Relaxed structures: Li2RuSb2

Films of Li2RuSb2 with (010) faces were cut to different thicknesses. Each has the bulk's composition, and bare surfaces. Indices refer to the conventional cell of the ordered crystal (Cmcm). The in-plane lattice was held at the bulk's, and all atoms relaxed.

The (010) surface of Li2RuSb2 (Cmcm), 7.0 Å film, relaxed in PBEsol (VASP):
10
Lattice="4.9816 0 0 0 6.0522 0 0 0 18.0954" pbc="T T F"
Li 3.736 3.026 6.638
Sb 1.245 1.448 7.215
Sb 1.245 4.604 7.215
Li 3.736 0 8.257
Ru 0 3.026 9.048
Ru 2.491 3.026 9.048
Li 1.245 0 9.839
Sb 3.736 1.448 10.88
Sb 3.736 4.604 10.88
Li 1.245 3.026 11.457

The (010) surface of Li2RuSb2 (Cmcm), 14.0 Å film, relaxed in PBEsol (VASP):
20
Lattice="4.9816 0 0 0 6.0522 0 0 0 25.0936" pbc="T T F"
Li 3.736 3.026 6.644
Sb 1.245 1.449 7.217
Sb 1.245 4.603 7.217
Li 3.736 0 8.24
Ru 2.494 3.026 9.053
Ru 4.978 3.026 9.053
Li 1.245 0 9.844
Sb 3.736 1.447 10.858
Sb 3.736 4.605 10.858
Li 1.245 3.026 11.595
Li 3.736 0 13.499
Sb 1.245 1.579 14.236
Sb 1.245 4.473 14.236
Li 3.736 3.026 15.25
Ru 0.003 0 16.041
Ru 2.488 0 16.041
Li 1.245 3.026 16.853
Sb 3.736 1.577 17.877
Sb 3.736 4.476 17.877
Li 1.245 0 18.45

The (010) surface of Li2RuSb2 (Cmcm), 21.0 Å film, relaxed in PBEsol (VASP):
30
Lattice="4.9816 0 0 0 6.0522 0 0 0 32.0918" pbc="T T F"
Li 3.736 3.026 6.654
Sb 1.245 1.451 7.267
Sb 1.245 4.601 7.267
Li 3.736 0 8.287
Ru 2.518 3.026 9.076
Ru 4.955 3.026 9.076
Li 1.245 0 9.89
Sb 3.736 1.449 10.906
Sb 3.736 4.604 10.906
Li 1.245 3.026 11.598
Li 3.736 0 13.518
Sb 1.245 1.58 14.245
Sb 1.245 4.472 14.245
Li 3.736 3.026 15.23
Ru 0 0 16.046
Ru 2.491 0 16.046
Li 1.245 3.026 16.862
Sb 3.736 1.58 17.847
Sb 3.736 4.472 17.847
Li 1.245 0 18.574
Li 3.736 3.026 20.494
Sb 1.245 1.449 21.186
Sb 1.245 4.604 21.186
Li 3.736 0 22.201
Ru 0.027 3.026 23.016
Ru 2.464 3.026 23.016
Li 1.245 0 23.805
Sb 3.736 1.451 24.825
Sb 3.736 4.601 24.825
Li 1.245 3.026 25.438
